Computed properties of BaGeF4 (Amm2)

BaGeF4 was derived from CaGeF4 (Amm2) by replacing Ca by Ba.

The geometry is from PBEsol (our DFT code, 420 eV cutoff) under symmetry constraints. Single-point runs followed with the hybrid HSE06 (our DFT code) and LDA+SOC (GPAW).

Computing times, on virtual CPUs of a shared AMD EPYC server
Method | k-points | One run
PBEsol (our DFT code) | 5×7×7 | 27 s on 1 CPU
LDA+SOC (GPAW) | 5×7×7 | not given
r2SCAN (our DFT code) | 5×7×7 | 24 s on 1 CPU
HSE06 (our DFT code) | 3×4×4 | 38 s on 1 CPU
HISS (our DFT code) | 3×4×4 | 43 s on 1 CPU
RPA@r2SCAN (VASP) | n/a | not given
HSE06+BSE (VASP) | 7×9×9 | not given
One run is the wall time to compute the 6-atom cell from scratch, at fixed geometry with those k-points, plus any analysis of its bands, orbitals and charges, which differs between methods. The time of a method with +BSE in its name includes its semilocal bands and screening, but not the run whose gap it borrows. The RPA's time for a cell covers about twenty starts of its program, on the primitive cell and several k-meshes, which count as one run.

Property | Method and value
Band gap (eV) | PBEsol gives 3.83, HSE06 gives 5.08, LDA+SOC gives 3.69
Formation energy (eV/atom) | PBEsol gives −2.954
Volume per atom (Å³) | PBEsol gives 17.82
Mean static permittivity | PBEsol gives 10.4
Bulk modulus (GPa) | PBEsol gives 43
Harmonic-mean electron mass (m_e) | PBEsol gives 0.643, LDA+SOC gives 0.632

In PBEsol the gap is indirect; the valence edge is mainly F p and Ge s. Excitons were added by the Bethe-Salpeter equation (HSE06+BSE, in VASP), on PBEsol bands moved rigidly to the gap of HSE06. In tests, such excitons' binding energies lay up to 35% above those of published calculations. The ions are held still. In a polar crystal their screening weakens the real binding, at times severalfold if it is well under 1 eV. The equation's k-mesh and limited bands can put its refractive index 5% off, or 10% near the absorption edge. HSE06's gap is often 1 to 3 eV too narrow in a wide-gap crystal, and about 1 eV in a thin film, which puts the excitons too low by as much, and an index up to 15% too high. In HSE06+BSE, the lowest direct exciton's binding energy is 1.68 eV, the lowest bright exciton's energy is 4.29 eV and the mean refractive index at 589 nm is 1.74. The binding energy counts from the smallest direct gap, and that exciton is bright.

At 0 K, PBEsol finds no imaginary vibration at the zone centre, though r2SCAN in our DFT code finds it unstable against strain. The RPA's numerical error is about 5 meV per atom in a crystal with a clear gap and 15 in one without, or at times three times that, so it doesn't resolve smaller differences. In RPA@r2SCAN (VASP), at the PBEsol geometry and so with some strain energy, this crystal's formation energy from the elements is −3.037 eV/atom.

The crystal is orthorhombic (Amm2). Its primitive cell in JSON:
{"lattice_angstrom": [[5.5611, 0.0, 0.0], [0.0, 3.0592, 3.1428], [0.0, -3.0592, 3.1428]], "species": ["F", "F", "F", "F", "Ba", "Ge"], "fractional": [[0.2648, 0.5168, 0.9362], [0.7352, 0.9362, 0.5168], [0.7352, 0.5168, 0.9362], [0.2648, 0.9362, 0.5168], [0.0, 0.0145, 0.0145], [0.5, 0.5809, 0.5809]]}

Ba has 8 F at 2.66 Å; Ge has 4 F at 2.05 Å.